Relaxed structures from a DFT study of InAs (F-43m) with S on 3.12% of the As sites (5.6×10²⁰ cm⁻³); periodic array of neutral dopants, at the undoped r2SCAN+rVV10 lattice

They can include metastable forms, forms that only their symmetry keeps from distorting, and reference structures, such as a clean host or a free molecule. Many lattices were held, and may come from another functional.

A doped cell (31 As, 32 In and 1 S atoms), relaxed in r2SCAN on the undoped crystal's lattice:
64
Lattice="12.1647 0 0 0 12.1647 0 0 0 12.1647" pbc="T T T"
In -0.001 -0.001 0.011
In 3.046 3.045 0.011
In 6.085 6.085 -0.001
In 9.122 9.123 0
As 1.522 1.522 1.519
As 7.608 1.523 1.518
As 4.565 4.566 1.522
As 10.644 4.564 1.517
As 1.523 7.607 1.517
As 7.604 7.604 1.52
As 4.566 10.645 1.518
As 10.643 10.643 1.522
In 3.045 0 3.03
In 9.13 0.002 3.044
In 0 3.045 3.029
In 6.083 3.042 3.04
In 3.043 6.083 3.041
In 9.123 6.085 3.04
In 0.002 9.128 3.043
In 6.085 9.124 3.04
As 4.555 1.51 4.569
As 10.657 1.536 4.572
As 1.508 4.557 4.569
As 7.601 4.564 4.56
As 4.565 7.601 4.559
As 10.644 7.609 4.559
As 7.608 10.645 4.559
As 1.536 10.654 4.57
In 6.095 0.001 6.079
In 9.115 3.045 6.079
In 3.061 3.062 6.064
In 0 6.099 6.079
In 6.083 6.083 6.082
In 3.046 9.114 6.078
In 9.132 9.132 6.082
In 12.156 12.154 6.069
S 1.526 1.525 7.599
As 7.605 1.522 7.603
As 4.556 4.557 7.616
As 10.657 4.554 7.586
As 1.523 7.607 7.603
As 7.608 7.607 7.601
As 4.555 10.654 7.587
As 10.658 10.656 7.618
In 9.114 0 9.127
In 6.094 3.044 9.125
In 12.156 3.057 9.134
In 3.045 6.096 9.126
In 9.129 6.079 9.121
In -0.001 9.113 9.127
In 6.081 9.127 9.121
In 3.058 12.152 9.135
As 4.555 1.535 10.635
As 10.658 1.508 10.632
As 1.537 4.554 10.635
As 7.607 4.565 10.643
As 4.565 7.609 10.645
As 10.643 7.599 10.645
As 7.599 10.644 10.644
As 1.509 10.656 10.634
In 6.081 0.001 12.163
In 9.131 3.043 12.157
In 0.002 6.081 12.162
In 3.044 9.131 12.16
